Computed properties of SrMgHfZrSb4 (P-1)

SrMgHfZrSb4 was derived from Ca2HfZrSb4 (P2/m) by replacing Ca by Mg, then replacing 50% of the Mg by Sr in an ordered pattern.

How was it computed?
r2SCAN: meta-GGA DFT (VASP), gave the structure
HSE06: hybrid DFT (VASP), at the r2SCAN geometry
PBEsol: plane-wave DFT (VASP), relaxed for itself

Computing times, on virtual CPUs of a shared AMD EPYC server
Method | k-points | One run
r2SCAN (VASP) | 4×4×4 | not given
r2SCAN (GPAW) | 4×4×4 | 1.7 h on 8 CPUs
PBEsol (VASP) | 4×4×4 | not given
MS-PBEl (VASP) | 4×4×4 | not given
HSE06 (VASP) | 4×4×4 | not given
One run is the wall time to compute the 16-atom cell from scratch, at fixed geometry with those k-points, plus any analysis of its bands, orbitals and charges, which differs between methods. HSE06 (VASP) takes its exact exchange from every second k-point along each axis.

HSE06 tends to make a metal's bands too wide and its moments too large, so a GGA is often nearer to measurement. The density of states is a broadened average over interpolated bands, and can be 20% or more from the value at the Fermi level itself.

Where are the atoms?
The crystal is triclinic (P-1). Its primitive cell in POSCAR format:
SrMgHfZrSb4
1.0
-0.0193 -8.3875 -0.0028
7.2761 -4.1768 -0.0036
-2.419 4.1907 7.3795
Sr Mg Zr Sb Hf
2 2 2 8 2
Direct
0 0 0
0.5 0.5 0
0.5 0 0
0 0.5 0
0 0.5 0.5
0.5 0.5 0.5
0.2394 0.235 0.7281
0.7476 0.2444 0.7231
0.7606 0.765 0.2719
0.2524 0.7556 0.2769
0.7541 0.2509 0.2757
0.2636 0.2591 0.271
0.7364 0.7409 0.729
0.2459 0.7491 0.7243
0 0 0.5
0.5 0 0.5

What is known of its stability?
At 0 K, the machine-learned potential PET-OMat-S finds no imaginary vibration at the zone centre. Its r2SCAN energy of mixing from Mg2HfZrSb4 and Sr2HfZrSb4 in the P2/m structure is +31 meV/atom.

What does the calculation predict?
Method | Formation energy (eV/atom) | Volume per atom (Å³) | Density of states within 0.4 eV of E_F (states/eV per atom)
r2SCAN | −0.695 | 28.18 | 0.24
HSE06 | n/a | n/a | 0.17
PBEsol | −0.563 | 27.09 | 0.35

It has no band gap in r2SCAN, and the states at the Fermi level are mainly Zr d, Sb p and Hf d. It has none in HSE06 either. With 6×6×6 k-points in place of 4×4×4, r2SCAN gives a density of states within 0.4 eV of E_F of 0.26 states/eV per atom.